Relaxed structures: GdGaO3

In GdGaO3, every Gd atom was replaced by Y, La or Dy. Each began in the structure of GdGaO3, and the atoms and the lattice relaxed within its symmetry.

GdGaO3 (R3c), spin-polarized, relaxed in PBE:
{"group": "R3c", "cell": {"a": 5.502, "c": 13.468}, "sites": [["Ga", "6a", 0, 0, 0.1466], ["Gd", "6a", 0, 0, 0.3808], ["O", "18b", 0.0111, 0.4155, 0.4075]]}

LaGaO3 (R-3c), held on the lattice of GdGaO3, relaxed in PBE:
{"group": "R-3c", "cell": {"a": 5.502, "c": 13.468}, "sites": [["Ga", "6b", 0, 0, 0], ["La", "6a", 0, 0, 0.25], ["O", "18e", 0, 0.4356, 0.25]]}
